Relaxed structures: Na3P

In Na3P, one P atom in 6 was replaced by Se, Sn or Sb. All runs used one cell of 24 atoms, in which the atoms and the lattice relaxed.

Se substituting for P in Na3P (P63/mmc), 1 in 6, spin-polarized, relaxed in PBE (VASP):
{"group": "P-62m", "cell": {"a": 8.666, "c": 8.977}, "sites": [["Na", "2e", 0, 0, 0.3357], ["Na", "3f", 0, 0.6631, 0], ["Na", "3g", 0, 0.6646, 0.5], ["Na", "4h", "1/3", "2/3", 0.331], ["Na", "6i", 0, 0.3447, 0.176], ["P", "2c", "1/3", "2/3", 0], ["P", "3g", 0, 0.3306, 0.5], ["Se", "1a", 0, 0, 0]]}

Sn substituting for P in Na3P (P63/mmc), 1 in 6, spin-polarized, relaxed in PBE (VASP):
{"group": "P-62m", "cell": {"a": 8.732, "c": 9.052}, "sites": [["Na", "2e", 0, 0, 0.3415], ["Na", "3f", 0, 0.6493, 0], ["Na", "3g", 0, 0.667, 0.5], ["Na", "4h", "1/3", "2/3", 0.3306], ["Na", "6i", 0, 0.3347, 0.1781], ["P", "2c", "1/3", "2/3", 0], ["P", "3g", 0, 0.3367, 0.5], ["Sn", "1a", 0, 0, 0]]}

Sb substituting for P in Na3P (P63/mmc), 1 in 6, relaxed in PBE (VASP):
{"group": "P-62m", "cell": {"a": 8.72, "c": 8.96}, "sites": [["Na", "2e", 0, 0, 0.3409], ["Na", "3f", 0, 0.6512, 0], ["Na", "3g", 0, 0.6647, 0.5], ["Na", "4h", "1/3", "2/3", 0.3288], ["Na", "6i", 0, 0.3355, 0.1741], ["P", "2c", "1/3", "2/3", 0], ["P", "3g", 0, 0.3333, 0.5], ["Sb", "1a", 0, 0, 0]]}
